Relaxed structures: MgZn7Te8

A uniaxial stress strained MgZn7Te8 along [100]. Positive strain is tensile. Indices refer to the conventional cell of the ordered crystal (Pm). On the hexagonal axes of the simpler crystal in which Mg and Zn aren't told apart, [100] is of the type <10-10>. The atoms and the rest of the lattice relaxed, so that the only stress is the imposed one.

MgZn7Te8 (Pm), +0.8% uniaxial strain along [100], relaxed in PBEsol (VASP):
{"group": "Pm", "cell": {"a": 7.532, "b": 4.297, "c": 14.188, "beta": 90.03}, "sites": [["Mg", "1a", 0.3327, 0, 0.4974], ["Te", "1a", 0.3346, 0, 0.3025], ["Te", "1a", 0.3365, 0, 0.8124], ["Te", "1a", 0.6662, 0, 0.0611], ["Te", "1a", 0.6759, 0, 0.5638], ["Te", "1b", 0.154, 0.5, 0.5687], ["Te", "1b", 0.1643, 0.5, 0.0584], ["Te", "1b", 0.8328, 0.5, 0.8132], ["Te", "1b", 0.8357, 0.5, 0.3113], ["Zn", "1a", 0.3346, 0, 0.9985], ["Zn", "1a", 0.6685, 0, 0.7497], ["Zn", "1a", 0.6695, 0, 0.2471], ["Zn", "1b", 0.1643, 0.5, 0.244], ["Zn", "1b", 0.1645, 0.5, 0.7537], ["Zn", "1b", 0.8321, 0.5, 0.9987], ["Zn", "1b", 0.8339, 0.5, 0.4982]]}

MgZn7Te8 (Pm), +1.6% uniaxial strain along [100], relaxed in PBEsol (VASP):
{"group": "Pm", "cell": {"a": 7.591, "b": 4.284, "c": 14.166, "beta": 90.03}, "sites": [["Mg", "1a", 0.3326, 0, 0.4979], ["Te", "1a", 0.3363, 0, 0.3026], ["Te", "1a", 0.338, 0, 0.8121], ["Te", "1a", 0.6645, 0, 0.0609], ["Te", "1a", 0.6745, 0, 0.5637], ["Te", "1b", 0.1519, 0.5, 0.5683], ["Te", "1b", 0.1627, 0.5, 0.0584], ["Te", "1b", 0.8346, 0.5, 0.8131], ["Te", "1b", 0.8372, 0.5, 0.311], ["Zn", "1a", 0.3339, 0, 0.9986], ["Zn", "1a", 0.6691, 0, 0.7499], ["Zn", "1a", 0.6697, 0, 0.2472], ["Zn", "1b", 0.1651, 0.5, 0.7537], ["Zn", "1b", 0.1651, 0.5, 0.2444], ["Zn", "1b", 0.8316, 0.5, 0.9989], ["Zn", "1b", 0.8332, 0.5, 0.4981]]}

MgZn7Te8 (Pm), +2.4% uniaxial strain along [100], relaxed in PBEsol (VASP):
{"group": "Pm", "cell": {"a": 7.651, "b": 4.272, "c": 14.142, "beta": 90.03}, "sites": [["Mg", "1a", 0.3325, 0, 0.4984], ["Te", "1a", 0.3379, 0, 0.3027], ["Te", "1a", 0.3394, 0, 0.8118], ["Te", "1a", 0.6629, 0, 0.0606], ["Te", "1a", 0.6733, 0, 0.5635], ["Te", "1b", 0.1499, 0.5, 0.568], ["Te", "1b", 0.1612, 0.5, 0.0583], ["Te", "1b", 0.8362, 0.5, 0.813], ["Te", "1b", 0.8386, 0.5, 0.3107], ["Zn", "1a", 0.3333, 0, 0.9987], ["Zn", "1a", 0.6695, 0, 0.7502], ["Zn", "1a", 0.67, 0, 0.2473], ["Zn", "1b", 0.1655, 0.5, 0.7536], ["Zn", "1b", 0.1658, 0.5, 0.2447], ["Zn", "1b", 0.8313, 0.5, 0.9991], ["Zn", "1b", 0.8327, 0.5, 0.4981]]}

MgZn7Te8 (Pm), +2.4% uniaxial strain along [100], other dimensions held, relaxed in PBEsol (VASP):
{"group": "Pm", "cell": {"a": 7.651, "b": 4.31, "c": 14.21, "beta": 90.02}, "sites": [["Mg", "1a", 0.3326, 0, 0.4984], ["Te", "1a", 0.3366, 0, 0.3026], ["Te", "1a", 0.3381, 0, 0.8119], ["Te", "1a", 0.6641, 0, 0.0606], ["Te", "1a", 0.6746, 0, 0.5636], ["Te", "1b", 0.1514, 0.5, 0.568], ["Te", "1b", 0.1624, 0.5, 0.0583], ["Te", "1b", 0.8349, 0.5, 0.813], ["Te", "1b", 0.8374, 0.5, 0.3108], ["Zn", "1a", 0.3335, 0, 0.9987], ["Zn", "1a", 0.6693, 0, 0.7501], ["Zn", "1a", 0.6697, 0, 0.2472], ["Zn", "1b", 0.1652, 0.5, 0.7536], ["Zn", "1b", 0.1656, 0.5, 0.2446], ["Zn", "1b", 0.8315, 0.5, 0.999], ["Zn", "1b", 0.8331, 0.5, 0.4983]]}
